Relaxed structures: ScB3N4

In ScB3N4, every Sc atom was replaced by Ti, Ga or In. Each began in the structure of ScB3N4, and the atoms and the lattice relaxed within its symmetry.

ScB3N4 (Pm), relaxed in LDA (VASP):
{"group": "Pm", "cell": {"a": 4.415, "b": 2.628, "c": 5.46, "beta": 90.39}, "sites": [["B", "1a", 0.5513, 0, 0.3371], ["B", "1a", 0.8958, 0, 0.6957], ["B", "1b", 0.0419, 0.5, 0.2385], ["N", "1a", 0.2145, 0, 0.2331], ["N", "1a", 0.5755, 0, 0.6182], ["N", "1b", 0.0224, 0.5, 0.7548], ["N", "1b", 0.7128, 0.5, 0.2414], ["Sc", "1b", 0.4658, 0.5, 0.8813]]}

ScB3N4 (Pm), relaxed in HSE06 (our DFT code):
{"group": "Pm", "cell": {"a": 4.443, "b": 2.642, "c": 5.515, "beta": 90.83}, "sites": [["B", "1a", 0.5527, 0, 0.3392], ["B", "1a", 0.8957, 0, 0.695], ["B", "1b", 0.0412, 0.5, 0.2401], ["N", "1a", 0.2142, 0, 0.2338], ["N", "1a", 0.5771, 0, 0.6194], ["N", "1b", 0.0226, 0.5, 0.7536], ["N", "1b", 0.7125, 0.5, 0.2414], ["Sc", "1b", 0.464, 0.5, 0.8775]]}

ScB3N4 (Pm), relaxed in sX-LDA (VASP):
{"group": "Pm", "cell": {"a": 4.406, "b": 2.621, "c": 5.46, "beta": 90.71}, "sites": [["B", "1a", 0.5525, 0, 0.3396], ["B", "1a", 0.8959, 0, 0.6941], ["B", "1b", 0.0412, 0.5, 0.2399], ["N", "1a", 0.2147, 0, 0.2327], ["N", "1a", 0.577, 0, 0.619], ["N", "1b", 0.0223, 0.5, 0.7533], ["N", "1b", 0.7127, 0.5, 0.2416], ["Sc", "1b", 0.4637, 0.5, 0.8798]]}

TiB3N4 (Pm), relaxed in PBEsol (our DFT code):
{"group": "Pm", "cell": {"a": 4.374, "b": 2.587, "c": 5.423, "beta": 90.55}, "sites": [["B", "1a", 0.5551, 0, 0.3361], ["B", "1a", 0.8878, 0, 0.7119], ["B", "1b", 0.0443, 0.5, 0.2182], ["N", "1a", 0.2207, 0, 0.2184], ["N", "1a", 0.5709, 0, 0.6174], ["N", "1b", 0.0222, 0.5, 0.7745], ["N", "1b", 0.7123, 0.5, 0.2351], ["Ti", "1b", 0.4667, 0.5, 0.8884]]}

TiB3N4 (Pm), relaxed in LDA (VASP):
{"group": "Pm", "cell": {"a": 4.346, "b": 2.573, "c": 5.384, "beta": 90.41}, "sites": [["B", "1a", 0.5548, 0, 0.336], ["B", "1a", 0.8878, 0, 0.7121], ["B", "1b", 0.0447, 0.5, 0.2173], ["N", "1a", 0.2212, 0, 0.2172], ["N", "1a", 0.5708, 0, 0.6171], ["N", "1b", 0.0214, 0.5, 0.7751], ["N", "1b", 0.7127, 0.5, 0.2354], ["Ti", "1b", 0.4666, 0.5, 0.8898]]}

TiB3N4 (Pm), relaxed in HSE06 (our DFT code):
{"group": "Pm", "cell": {"a": 4.382, "b": 2.578, "c": 5.436, "beta": 91.11}, "sites": [["B", "1a", 0.555, 0, 0.3368], ["B", "1a", 0.891, 0, 0.7085], ["B", "1b", 0.0426, 0.5, 0.2239], ["N", "1a", 0.2177, 0, 0.2227], ["N", "1a", 0.5741, 0, 0.6178], ["N", "1b", 0.0248, 0.5, 0.7709], ["N", "1b", 0.7107, 0.5, 0.2339], ["Ti", "1b", 0.4642, 0.5, 0.8856]]}

GaB3N4 (Pm), relaxed in r2SCAN (our DFT code):
{"group": "Pm", "cell": {"a": 4.526, "b": 2.62, "c": 5.316, "beta": 98.76}, "sites": [["B", "1a", 0.5115, 0, 0.3297], ["B", "1a", 0.9492, 0, 0.7094], ["B", "1b", 0.001, 0.5, 0.2486], ["Ga", "1b", 0.4954, 0.5, 0.8369], ["N", "1a", 0.1586, 0, 0.2718], ["N", "1a", 0.627, 0, 0.6237], ["N", "1b", 0.084, 0.5, 0.769], ["N", "1b", 0.6532, 0.5, 0.2109]]}

GaB3N4 (Pm), relaxed in PBEsol (our DFT code):
{"group": "Pm", "cell": {"a": 4.514, "b": 2.621, "c": 5.285, "beta": 97.94}, "sites": [["B", "1a", 0.5116, 0, 0.3299], ["B", "1a", 0.9504, 0, 0.7071], ["B", "1b", 0.0007, 0.5, 0.2463], ["Ga", "1b", 0.4953, 0.5, 0.8385], ["N", "1a", 0.1588, 0, 0.2737], ["N", "1a", 0.6274, 0, 0.6218], ["N", "1b", 0.0829, 0.5, 0.7723], ["N", "1b", 0.653, 0.5, 0.2105]]}

GaB3N4 (Pm), relaxed in LDA (VASP):
{"group": "Pm", "cell": {"a": 4.488, "b": 2.606, "c": 5.236, "beta": 97.81}, "sites": [["B", "1a", 0.5116, 0, 0.33], ["B", "1a", 0.9508, 0, 0.7071], ["B", "1b", 0.0006, 0.5, 0.2452], ["Ga", "1b", 0.4948, 0.5, 0.8387], ["N", "1a", 0.1586, 0, 0.274], ["N", "1a", 0.6276, 0, 0.6223], ["N", "1b", 0.0831, 0.5, 0.7728], ["N", "1b", 0.6528, 0.5, 0.2098]]}

GaB3N4 (Pm), relaxed in HSE06 (our DFT code):
{"group": "Pm", "cell": {"a": 4.51, "b": 2.614, "c": 5.301, "beta": 98.48}, "sites": [["B", "1a", 0.5119, 0, 0.3299], ["B", "1a", 0.9494, 0, 0.7083], ["B", "1b", 0.0009, 0.5, 0.2481], ["Ga", "1b", 0.4957, 0.5, 0.8373], ["N", "1a", 0.1587, 0, 0.2727], ["N", "1a", 0.627, 0, 0.6229], ["N", "1b", 0.0833, 0.5, 0.7701], ["N", "1b", 0.653, 0.5, 0.2107]]}

InB3N4 (Pm), relaxed in r2SCAN (our DFT code):
{"group": "Pm", "cell": {"a": 4.56, "b": 2.653, "c": 5.791, "beta": 96.86}, "sites": [["B", "1a", 0.5188, 0, 0.3379], ["B", "1a", 0.9339, 0, 0.6871], ["B", "1b", 0.0091, 0.5, 0.2591], ["In", "1b", 0.5025, 0.5, 0.8589], ["N", "1a", 0.1667, 0, 0.2746], ["N", "1a", 0.6244, 0, 0.5957], ["N", "1b", 0.0574, 0.5, 0.7564], ["N", "1b", 0.6672, 0.5, 0.2303]]}

InB3N4 (Pm), relaxed in LDA (VASP):
{"group": "Pm", "cell": {"a": 4.528, "b": 2.636, "c": 5.722, "beta": 96.39}, "sites": [["B", "1a", 0.5177, 0, 0.3374], ["B", "1a", 0.9364, 0, 0.6858], ["B", "1b", 0.0081, 0.5, 0.2593], ["In", "1b", 0.502, 0.5, 0.8601], ["N", "1a", 0.1659, 0, 0.276], ["N", "1a", 0.6255, 0, 0.5951], ["N", "1b", 0.0585, 0.5, 0.7556], ["N", "1b", 0.6659, 0.5, 0.2307]]}

InB3N4 (Pm), relaxed in HSE06 (our DFT code):
{"group": "Pm", "cell": {"a": 4.551, "b": 2.649, "c": 5.75, "beta": 96.96}, "sites": [["B", "1a", 0.5183, 0, 0.3375], ["B", "1a", 0.9354, 0, 0.6876], ["B", "1b", 0.0081, 0.5, 0.2591], ["In", "1b", 0.5029, 0.5, 0.8574], ["N", "1a", 0.1657, 0, 0.2752], ["N", "1a", 0.6251, 0, 0.597], ["N", "1b", 0.0588, 0.5, 0.7573], ["N", "1b", 0.6656, 0.5, 0.2289]]}

InB3N4 (Pm), relaxed in sX-LDA (VASP):
{"group": "Pm", "cell": {"a": 4.502, "b": 2.626, "c": 5.693, "beta": 96.5}, "sites": [["B", "1a", 0.5183, 0, 0.3378], ["B", "1a", 0.9358, 0, 0.6863], ["B", "1b", 0.0082, 0.5, 0.2586], ["In", "1b", 0.5023, 0.5, 0.8588], ["N", "1a", 0.1663, 0, 0.2755], ["N", "1a", 0.6256, 0, 0.5961], ["N", "1b", 0.0576, 0.5, 0.7579], ["N", "1b", 0.666, 0.5, 0.2291]]}

GaB3N4 (Pm), held on the lattice of ScB3N4, relaxed in r2SCAN (our DFT code):
{"group": "Pm", "cell": {"a": 4.456, "b": 2.645, "c": 5.535, "beta": 90.83}, "sites": [["B", "1a", 0.5147, 0, 0.3324], ["B", "1a", 0.9494, 0, 0.6997], ["B", "1b", 0.0038, 0.5, 0.2462], ["Ga", "1b", 0.4887, 0.5, 0.8392], ["N", "1a", 0.1612, 0, 0.2812], ["N", "1a", 0.6304, 0, 0.6184], ["N", "1b", 0.0741, 0.5, 0.7713], ["N", "1b", 0.6576, 0.5, 0.2117]]}

GaB3N4 (Pm), held on the lattice of ScB3N4, relaxed in PBEsol (our DFT code):
{"group": "Pm", "cell": {"a": 4.443, "b": 2.644, "c": 5.501, "beta": 90.53}, "sites": [["B", "1a", 0.514, 0, 0.3345], ["B", "1a", 0.9521, 0, 0.6958], ["B", "1b", 0.0028, 0.5, 0.2447], ["Ga", "1b", 0.4906, 0.5, 0.842], ["N", "1a", 0.1597, 0, 0.2836], ["N", "1a", 0.6307, 0, 0.6159], ["N", "1b", 0.0743, 0.5, 0.7722], ["N", "1b", 0.6559, 0.5, 0.2112]]}

GaB3N4 (Pm), held on the lattice of ScB3N4, relaxed in LDA (VASP):
{"group": "Pm", "cell": {"a": 4.415, "b": 2.628, "c": 5.461, "beta": 90.39}, "sites": [["B", "1a", 0.5134, 0, 0.3351], ["B", "1a", 0.9534, 0, 0.6953], ["B", "1b", 0.0022, 0.5, 0.2437], ["Ga", "1b", 0.4911, 0.5, 0.8428], ["N", "1a", 0.1587, 0, 0.2843], ["N", "1a", 0.6312, 0, 0.6161], ["N", "1b", 0.0753, 0.5, 0.7725], ["N", "1b", 0.6549, 0.5, 0.2102]]}

GaB3N4 (Pm), held on the lattice of ScB3N4, relaxed in HSE06 (our DFT code):
{"group": "Pm", "cell": {"a": 4.443, "b": 2.642, "c": 5.515, "beta": 90.84}, "sites": [["B", "1a", 0.5146, 0, 0.3334], ["B", "1a", 0.9507, 0, 0.6979], ["B", "1b", 0.003, 0.5, 0.2462], ["Ga", "1b", 0.4901, 0.5, 0.8399], ["N", "1a", 0.1603, 0, 0.2823], ["N", "1a", 0.6306, 0, 0.6178], ["N", "1b", 0.0744, 0.5, 0.7715], ["N", "1b", 0.6564, 0.5, 0.211]]}
